Cu2CdGeSe2Te2 (P1)

This crystal was modelled from Cu2CdGeSe2Te2 (C2) by rearranging the Cu and Ge atoms into a pattern of space group P1.

r2SCAN: meta-GGA DFT (VASP), gave the structure
PBEsol: plane-wave DFT (VASP), relaxed for itself
PET-MAD-S 1.6: machine-learned potential, relaxed for itself

Computing times, on virtual CPUs of a shared Intel Xeon server
Method | k-points | One run
r2SCAN (VASP) | 5×5×4 | not given
r2SCAN (GPAW) | 5×5×4 | 10 min on 8 CPUs
PBEsol (VASP) | 5×5×4 | not given
OFR2 (VASP) | 5×5×4 | not given
HSE06 (VASP) | 3×3×2 | not given
PET-MAD-S 1.6 | n/a | under 1 s on 1 CPU
One run is the wall time to compute the 16-atom cell from scratch, at fixed geometry with those k-points, plus any analysis of its bands, orbitals and charges, which differs between methods.

The density of states is a broadened average over interpolated bands, and can be 20% or more from the value at the Fermi level itself.

The crystal is triclinic (P1). Its primitive cell in fractional coordinates:
a, b, c = 7.251, 7.217, 8.434 Å; α, β, γ = 89.94°, 90.39°, 71.37°
Cu 0.2418 0.2468 0.0061
Cu 0.7299 0.7877 0.5143
Cu 0.7565 0.7409 0.9839
Cu 0.2225 0.7742 0.7379
Ge 0.2697 0.2279 0.494
Ge 0.7533 0.2533 0.2321
Se 0.8874 0.3878 0.0121
Se 0.381 0.8712 0.5192
Se 0.3878 0.3585 0.2388
Se 0.8817 0.8424 0.7508
Cd 0.7539 0.2176 0.7694
Cd 0.2591 0.7651 0.2473
Te 0.3861 0.8768 0.9725
Te 0.868 0.4035 0.4907
Te 0.3447 0.4012 0.7556
Te 0.8485 0.8731 0.2474

Formation energy (eV/atom): r2SCAN gives −0.247, PBEsol gives −0.160, PET-MAD-S 1.6 gives −0.254
Volume per atom (Å³): r2SCAN gives 26.14, PBEsol gives 25.52, PET-MAD-S 1.6 gives 26.10
Bulk modulus (GPa): PET-MAD-S 1.6 gives 52
Density of states within 0.4 eV of E_F (states/eV per atom): r2SCAN gives 0.33, PBEsol gives 0.35

It has no band gap in r2SCAN.

At 0 K, PET-MAD-S 1.6 finds no imaginary vibration at the zone centre. In r2SCAN another ordering, of space group P1, lies 69 meV/atom lower.